Crystal record: ZrSi5C2Ge4 (Pm)

This crystal was derived from SnSi5C2Ge4 (Pm; itself made from SiGe by substitution) by replacing Sn by Zr.

Method
PBEsol: plane-wave DFT (VASP), gave the structure
PET-MAD-S 1.6: machine-learned potential, relaxed for itself

Computing times, on virtual CPUs of a shared server
Method | k-points | One run
PBEsol (VASP) | 5×11×4 | 3.6 min on 4 CPUs
LAK (VASP) | 5×11×4 | 7 min on 4 CPUs
PET-MAD-S 1.6 | n/a | under 1 s on 1 CPU
One run is the wall time to compute the 12-atom cell from scratch, at fixed geometry with those k-points, plus any analysis of its bands, orbitals and charges, which differs between methods.

An atom moved by 0.8 Å as the cell relaxed, so its bonds may not be those that it was built with. The density of states is a broadened average over interpolated bands, and can be 20% or more from the value at the Fermi level itself. In a related crystal, the density of states within 0.4 eV of E_F still moved on a denser k-mesh. The formation energy's elemental references include diamond-cubic C.

Structure
The crystal is monoclinic (Pm). Its primitive cell in fractional coordinates:
a, b, c = 6.979, 3.058, 9.468 Å; α, β, γ = 90°, 82.07°, 90°
C 0.9596 0.5 0.1693
C 0.3288 0 0.0926
Si 0.0656 0 0.0784
Si 0.6938 0.5 0.1892
Si 0.4687 0.5 0.0187
Si 0.3084 0 0.2961
Si 0.1838 0.5 0.6897
Ge 0.5994 0 0.3955
Ge 0.5322 0.5 0.7506
Ge 0.0348 0.5 0.3663
Ge 0.9635 0 0.8547
Zr 0.8613 0 0.5989

Properties
Method | Formation energy (eV/atom) | Volume per atom (Å³) | Bulk modulus (GPa) | Density of states within 0.4 eV of E_F (states/eV per atom)
PBEsol | 0.075 | 16.68 | n/a | 0.15
PET-MAD-S 1.6 | 0.145 | 17.08 | 92 | n/a

It has no band gap in PBEsol. The tight-binding model GFN1-xTB has no result, as it failed a test of convergence.

Stability
At 0 K, PET-MAD-S 1.6 finds it unstable, with imaginary vibration in a supercell of 48 atoms (down to 84i cm⁻¹). In PBEsol it is unstable against its elements.